Relaxed structures: RbGaBiH

In RbGaBiH, one Bi atom in 9 was replaced by Se or Sn. All runs used one cell of 36 atoms, in which the atoms and the lattice relaxed.

RbGaBiH (P3m1), relaxed in PBEsol:
{"group": "P3m1", "cell": {"a": 4.491, "c": 6.224}, "sites": [["Bi", "1b", "1/3", "2/3", 0.4476], ["Ga", "1c", "2/3", "1/3", 0.604], ["H", "1c", "2/3", "1/3", 0.8682], ["Rb", "1a", 0, 0, 0.9974]]}

RbGaBiH (P3m1), relaxed in r2SCAN+rVV10:
{"group": "P3m1", "cell": {"a": 4.495, "c": 6.183}, "sites": [["Bi", "1b", "1/3", "2/3", 0.4466], ["Ga", "1c", "2/3", "1/3", 0.6034], ["H", "1c", "2/3", "1/3", 0.867], ["Rb", "1a", 0, 0, 0.0001]]}

Se substituting for Bi in RbGaBiH (P3m1), 1 in 9, relaxed in r2SCAN:
{"group": "R3m", "cell": {"a": 13.579, "c": 18.735}, "sites": [["Bi", "3a", 0, 0, 0.628], ["Bi", "3a", 0, 0, 0.962], ["Bi", "18c", 0.0002, 0.333, 0.961], ["Ga", "9b", 0.109, 0.218, 0.2476], ["Ga", "9b", 0.1102, 0.2204, 0.576], ["Ga", "9b", 0.1106, 0.2211, 0.9106], ["H", "9b", 0.1052, 0.2105, 0.1605], ["H", "9b", 0.1101, 0.2202, 0.4886], ["H", "9b", 0.1107, 0.2213, 0.8235], ["Rb", "9b", 0.2212, 0.4425, 0.7777], ["Rb", "9b", 0.2214, 0.4428, 0.1078], ["Rb", "9b", 0.2221, 0.4442, 0.4444], ["Se", "3a", 0, 0, 0.2823]]}

Se substituting for Bi in RbGaBiH (P3m1), 1 in 9, relaxed in PBEsol:
{"group": "R3m", "cell": {"a": 13.464, "c": 18.533}, "sites": [["Bi", "3a", 0, 0, 0.6291], ["Bi", "3a", 0, 0, 0.9625], ["Bi", "18c", 0.0005, 0.3334, 0.629], ["Ga", "9b", 0.1098, 0.2196, 0.247], ["Ga", "9b", 0.1101, 0.2202, 0.5756], ["Ga", "9b", 0.1108, 0.2216, 0.9107], ["H", "9b", 0.1065, 0.213, 0.1583], ["H", "9b", 0.1101, 0.2203, 0.4867], ["H", "9b", 0.111, 0.2221, 0.8219], ["Rb", "9b", 0.2213, 0.4426, 0.1087], ["Rb", "9b", 0.2214, 0.4429, 0.7789], ["Rb", "9b", 0.2219, 0.1109, 0.7795], ["Se", "3a", 0, 0, 0.2808]]}

Se substituting for Bi in RbGaBiH (P3m1), 1 in 9, relaxed in r2SCAN+rVV10:
{"group": "R3m", "cell": {"a": 13.52, "c": 18.35}, "sites": [["Bi", "3a", 0, 0, 0.2954], ["Bi", "3a", 0, 0, 0.63], ["Bi", "18c", 0.0008, 0.3339, 0.2956], ["Ga", "9b", 0.1094, 0.2188, 0.9148], ["Ga", "9b", 0.1102, 0.2205, 0.2424], ["Ga", "9b", 0.1105, 0.221, 0.5774], ["H", "9b", 0.106, 0.2119, 0.826], ["H", "9b", 0.1103, 0.2206, 0.1535], ["H", "9b", 0.1106, 0.2211, 0.4887], ["Rb", "9b", 0.2214, 0.4428, 0.4454], ["Rb", "9b", 0.2219, 0.4438, 0.774], ["Rb", "9b", 0.2222, 0.4444, 0.1112], ["Se", "3a", 0, 0, 0.9495]]}

Sn substituting for Bi in RbGaBiH (P3m1), 1 in 9, relaxed in r2SCAN:
{"group": "R3m", "cell": {"a": 13.437, "c": 19.207}, "sites": [["Bi", "3a", 0, 0, 0.2947], ["Bi", "3a", 0, 0, 0.6277], ["Bi", "18c", 0.0013, 0.3363, 0.6273], ["Ga", "9b", 0.1056, 0.2112, 0.9083], ["Ga", "9b", 0.11, 0.555, 0.2433], ["Ga", "9b", 0.1102, 0.5551, 0.9095], ["H", "9b", 0.1105, 0.5553, 0.4898], ["H", "9b", 0.111, 0.5555, 0.1582], ["H", "9b", 0.1111, 0.5555, 0.8247], ["Rb", "9b", 0.2217, 0.1109, 0.1112], ["Rb", "9b", 0.222, 0.4441, 0.1111], ["Rb", "9b", 0.2221, 0.4441, 0.4423], ["Sn", "3a", 0, 0, 0.9667]]}

Sn substituting for Bi in RbGaBiH (P3m1), 1 in 9, relaxed in PBEsol:
{"group": "R3m", "cell": {"a": 13.34, "c": 18.959}, "sites": [["Bi", "3a", 0, 0, 0.6289], ["Bi", "3a", 0, 0, 0.9619], ["Bi", "18c", 0.0015, 0.3368, 0.9614], ["Ga", "9b", 0.1054, 0.2107, 0.2413], ["Ga", "9b", 0.1098, 0.5549, 0.5767], ["Ga", "9b", 0.1101, 0.555, 0.2427], ["H", "9b", 0.111, 0.5555, 0.1561], ["H", "9b", 0.111, 0.5555, 0.4898], ["H", "9b", 0.1111, 0.2221, 0.1544], ["Rb", "9b", 0.2219, 0.4438, 0.7763], ["Rb", "9b", 0.2219, 0.111, 0.446], ["Rb", "9b", 0.2221, 0.4442, 0.4457], ["Sn", "3a", 0, 0, 0.3016]]}

Sn substituting for Bi in RbGaBiH (P3m1), 1 in 9, relaxed in r2SCAN+rVV10:
{"group": "R3m", "cell": {"a": 13.374, "c": 18.857}, "sites": [["Bi", "3a", 0, 0, 0.2958], ["Bi", "3a", 0, 0, 0.6286], ["Bi", "18c", 0.0014, 0.3365, 0.6283], ["Ga", "9b", 0.1055, 0.211, 0.9082], ["Ga", "9b", 0.1099, 0.555, 0.2435], ["Ga", "9b", 0.1101, 0.5551, 0.9097], ["H", "9b", 0.1107, 0.5553, 0.4884], ["H", "9b", 0.111, 0.5555, 0.157], ["H", "9b", 0.111, 0.5555, 0.8235], ["Rb", "9b", 0.2219, 0.4439, 0.4422], ["Rb", "9b", 0.222, 0.111, 0.1117], ["Rb", "9b", 0.222, 0.4441, 0.1114], ["Sn", "3a", 0, 0, 0.9677]]}
